Relaxed structures: S

Hydrostatic pressure was applied to S. The atoms and the lattice relaxed at each pressure.

S (C2/c), relaxed in HSE06+D3 (VASP):
{"group": "C2/c", "cell": {"a": 12.843, "b": 10.534, "c": 8.719, "beta": 107.86}, "sites": [["S", "8f", 0.074, 0.0433, 0.7319], ["S", "8f", 0.0744, 0.4405, 0.2332], ["S", "8f", 0.075, 0.1901, 0.5772], ["S", "8f", 0.1637, 0.4129, 0.8647], ["S", "8f", 0.2025, 0.3013, 0.7]]}

S (C2/c), relaxed in r2SCAN+D3(BJ) (VASP):
{"group": "C2/c", "cell": {"a": 12.631, "b": 10.22, "c": 8.234, "beta": 107.74}, "sites": [["S", "8f", 0.0749, 0.4335, 0.2294], ["S", "8f", 0.0756, 0.0372, 0.7309], ["S", "8f", 0.076, 0.189, 0.5633], ["S", "8f", 0.1713, 0.4171, 0.8695], ["S", "8f", 0.2084, 0.3022, 0.6909]]}

S (C2/c), at 2 GPa, relaxed in HSE06+D3 (VASP):
{"group": "C2/c", "cell": {"a": 12.324, "b": 9.997, "c": 7.996, "beta": 108.3}, "sites": [["S", "8f", 0.0747, 0.1889, 0.5603], ["S", "8f", 0.0768, 0.0344, 0.7303], ["S", "8f", 0.0773, 0.4326, 0.233], ["S", "8f", 0.1715, 0.4142, 0.8779], ["S", "8f", 0.211, 0.301, 0.6953]]}

S (C2/c), at 2 GPa, relaxed in rev-vdW-DF2 (VASP):
{"group": "C2/c", "cell": {"a": 12.483, "b": 9.704, "c": 7.74, "beta": 108.22}, "sites": [["S", "8f", 0.0754, 0.1895, 0.051], ["S", "8f", 0.0765, 0.4289, 0.7293], ["S", "8f", 0.078, 0.0277, 0.2336], ["S", "8f", 0.1783, 0.4167, 0.3876], ["S", "8f", 0.2168, 0.2998, 0.1922]]}

S (C2/c), at 2 GPa, relaxed in r2SCAN+D3(BJ) (VASP):
{"group": "C2/c", "cell": {"a": 12.37, "b": 9.847, "c": 7.804, "beta": 108.27}, "sites": [["S", "8f", 0.0754, 0.1897, 0.5543], ["S", "8f", 0.0762, 0.4317, 0.2294], ["S", "8f", 0.0772, 0.0321, 0.7316], ["S", "8f", 0.1773, 0.4165, 0.8812], ["S", "8f", 0.2146, 0.3007, 0.6906]]}

S (C2/c), at 4 GPa, relaxed in HSE06+D3 (VASP):
{"group": "C2/c", "cell": {"a": 12.187, "b": 9.668, "c": 7.668, "beta": 108.24}, "sites": [["S", "8f", 0.0739, 0.1896, 0.5523], ["S", "8f", 0.0774, 0.4312, 0.2311], ["S", "8f", 0.0778, 0.0304, 0.7307], ["S", "8f", 0.176, 0.4141, 0.8844], ["S", "8f", 0.215, 0.3, 0.6913]]}

S (C2/c), at 4 GPa, relaxed in rev-vdW-DF2 (VASP):
{"group": "C2/c", "cell": {"a": 12.431, "b": 9.363, "c": 7.492, "beta": 107.99}, "sites": [["S", "8f", 0.0741, 0.1914, 0.0463], ["S", "8f", 0.076, 0.4298, 0.7268], ["S", "8f", 0.0788, 0.0236, 0.2357], ["S", "8f", 0.1829, 0.4166, 0.394], ["S", "8f", 0.2201, 0.2972, 0.189]]}

S (C2/c), at 4 GPa, relaxed in r2SCAN+D3(BJ) (VASP):
{"group": "C2/c", "cell": {"a": 12.303, "b": 9.53, "c": 7.559, "beta": 108.12}, "sites": [["S", "8f", 0.0745, 0.1911, 0.0499], ["S", "8f", 0.0761, 0.4316, 0.7279], ["S", "8f", 0.0779, 0.0278, 0.2328], ["S", "8f", 0.1813, 0.4167, 0.3879], ["S", "8f", 0.2178, 0.2988, 0.1888]]}

S (C2/c), at 6 GPa, relaxed in HSE06+D3 (VASP):
{"group": "C2/c", "cell": {"a": 12.141, "b": 9.383, "c": 7.437, "beta": 107.91}, "sites": [["S", "8f", 0.0729, 0.191, 0.0471], ["S", "8f", 0.0769, 0.4322, 0.7287], ["S", "8f", 0.0784, 0.027, 0.2318], ["S", "8f", 0.18, 0.4137, 0.3892], ["S", "8f", 0.2178, 0.298, 0.1872]]}

S (C2/c), at 6 GPa, relaxed in rev-vdW-DF2 (VASP):
{"group": "C2/c", "cell": {"a": 12.397, "b": 9.082, "c": 7.321, "beta": 107.67}, "sites": [["S", "8f", 0.0729, 0.1934, 0.0436], ["S", "8f", 0.0757, 0.4317, 0.7251], ["S", "8f", 0.0796, 0.0203, 0.2381], ["S", "8f", 0.1862, 0.4157, 0.3989], ["S", "8f", 0.2224, 0.2944, 0.1862]]}

S (C2/c), at 6 GPa, relaxed in r2SCAN+D3(BJ) (VASP):
{"group": "C2/c", "cell": {"a": 12.266, "b": 9.267, "c": 7.384, "beta": 107.85}, "sites": [["S", "8f", 0.0735, 0.1927, 0.0473], ["S", "8f", 0.0759, 0.4325, 0.7265], ["S", "8f", 0.0785, 0.0244, 0.2342], ["S", "8f", 0.1845, 0.4164, 0.3928], ["S", "8f", 0.2201, 0.2966, 0.1869]]}

S (C2/c), at 8 GPa, relaxed in HSE06+D3 (VASP):
{"group": "C2/c", "cell": {"a": 12.121, "b": 9.125, "c": 7.274, "beta": 107.58}, "sites": [["S", "8f", 0.0721, 0.1927, 0.0442], ["S", "8f", 0.0765, 0.4336, 0.7267], ["S", "8f", 0.0789, 0.0241, 0.2332], ["S", "8f", 0.1834, 0.4133, 0.3932], ["S", "8f", 0.2201, 0.2958, 0.184]]}

S (C2/c), at 8 GPa, relaxed in rev-vdW-DF2 (VASP):
{"group": "C2/c", "cell": {"a": 12.357, "b": 8.85, "c": 7.199, "beta": 107.41}, "sites": [["S", "8f", 0.0718, 0.1949, 0.0414], ["S", "8f", 0.0757, 0.4337, 0.7242], ["S", "8f", 0.0805, 0.018, 0.2407], ["S", "8f", 0.1882, 0.4136, 0.4028], ["S", "8f", 0.2242, 0.2919, 0.1837]]}

S (C2/c), at 8 GPa, relaxed in r2SCAN+D3(BJ) (VASP):
{"group": "C2/c", "cell": {"a": 12.231, "b": 9.047, "c": 7.252, "beta": 107.59}, "sites": [["S", "8f", 0.0727, 0.1941, 0.0454], ["S", "8f", 0.0757, 0.4337, 0.7254], ["S", "8f", 0.0791, 0.0216, 0.2358], ["S", "8f", 0.1868, 0.4157, 0.3968], ["S", "8f", 0.2219, 0.2945, 0.185]]}
